Relaxed structures: Co2Ni3Si10

Biaxial strain was applied to Co2Ni3Si10 in the (001) plane. Positive strain is tensile. The atoms and the rest of the lattice relaxed, so that the only stress is the imposed one.

Co2Ni3Si10 (I4/mmm), relaxed in PBE (CP2K):
{"group": "I4/mmm", "cell": {"a": 3.809, "c": 26.93}, "sites": [["Co", "4e", 0, 0, 0.1001], ["Ni", "2b", 0, 0, 0.5], ["Ni", "4e", 0, 0, 0.2995], ["Si", "4d", 0, 0.5, 0.25], ["Si", "8g", 0, 0.5, 0.0506], ["Si", "8g", 0, 0.5, 0.1488]]}

Co2Ni3Si10 (I4/mmm), -0.75% biaxial strain in the (001) plane, relaxed in PBEsol (VASP):
{"group": "I4/mmm", "cell": {"a": 3.747, "c": 26.942}, "sites": [["Co", "4e", 0, 0, 0.1001], ["Ni", "2b", 0, 0, 0.5], ["Ni", "4e", 0, 0, 0.2996], ["Si", "4d", 0, 0.5, 0.25], ["Si", "8g", 0, 0.5, 0.0507], ["Si", "8g", 0, 0.5, 0.1486]]}

Co2Ni3Si10 (I4/mmm), -0.75% biaxial strain in the (001) plane, relaxed in PBE (CP2K):
{"group": "I4/mmm", "cell": {"a": 3.781, "c": 27.148}, "sites": [["Co", "4e", 0, 0, 0.1001], ["Ni", "2b", 0, 0, 0.5], ["Ni", "4e", 0, 0, 0.2996], ["Si", "4d", 0, 0.5, 0.25], ["Si", "8g", 0, 0.5, 0.0506], ["Si", "8g", 0, 0.5, 0.1487]]}

Co2Ni3Si10 (I4/mmm), -1.5% biaxial strain in the (001) plane, relaxed in PBEsol (VASP):
{"group": "I4/mmm", "cell": {"a": 3.719, "c": 27.174}, "sites": [["Co", "4e", 0, 0, 0.1001], ["Ni", "2b", 0, 0, 0.5], ["Ni", "4e", 0, 0, 0.2996], ["Si", "4d", 0, 0.5, 0.25], ["Si", "8g", 0, 0.5, 0.0507], ["Si", "8g", 0, 0.5, 0.1485]]}

Co2Ni3Si10 (I4/mmm), -1.5% biaxial strain in the (001) plane, relaxed in PBE (CP2K):
{"group": "I4/mmm", "cell": {"a": 3.752, "c": 27.377}, "sites": [["Co", "4e", 0, 0, 0.1], ["Ni", "2b", 0, 0, 0.5], ["Ni", "4e", 0, 0, 0.2996], ["Si", "4d", 0, 0.5, 0.25], ["Si", "8g", 0, 0.5, 0.0506], ["Si", "8g", 0, 0.5, 0.1486]]}

Co2Ni3Si10 (I4/mmm), -2.25% biaxial strain in the (001) plane, relaxed in PBEsol (VASP):
{"group": "I4/mmm", "cell": {"a": 3.691, "c": 27.413}, "sites": [["Co", "4e", 0, 0, 0.1], ["Ni", "2b", 0, 0, 0.5], ["Ni", "4e", 0, 0, 0.2997], ["Si", "4d", 0, 0.5, 0.25], ["Si", "8g", 0, 0.5, 0.0507], ["Si", "8g", 0, 0.5, 0.1485]]}

Co2Ni3Si10 (I4/mmm), -2.25% biaxial strain in the (001) plane, relaxed in PBE (CP2K):
{"group": "I4/mmm", "cell": {"a": 3.724, "c": 27.619}, "sites": [["Co", "4e", 0, 0, 0.1], ["Ni", "2b", 0, 0, 0.5], ["Ni", "4e", 0, 0, 0.2997], ["Si", "4d", 0, 0.5, 0.25], ["Si", "8g", 0, 0.5, 0.0507], ["Si", "8g", 0, 0.5, 0.1485]]}

Co2Ni3Si10 (I4/mmm), -2.25% biaxial strain in the (001) plane, other dimensions held, relaxed in PBEsol (VASP):
{"group": "I4/mmm", "cell": {"a": 3.691, "c": 26.714}, "sites": [["Co", "4e", 0, 0, 0.1001], ["Ni", "2b", 0, 0, 0.5], ["Ni", "4e", 0, 0, 0.2996], ["Si", "4d", 0, 0.5, 0.25], ["Si", "8g", 0, 0.5, 0.0506], ["Si", "8g", 0, 0.5, 0.1487]]}

Co2Ni3Si10 (I4/mmm), -2.25% biaxial strain in the (001) plane, other dimensions held, relaxed in PBE (CP2K):
{"group": "I4/mmm", "cell": {"a": 3.724, "c": 26.93}, "sites": [["Co", "4e", 0, 0, 0.1001], ["Ni", "2b", 0, 0, 0.5], ["Ni", "4e", 0, 0, 0.2995], ["Si", "4d", 0, 0.5, 0.25], ["Si", "8g", 0, 0.5, 0.0506], ["Si", "8g", 0, 0.5, 0.1488]]}
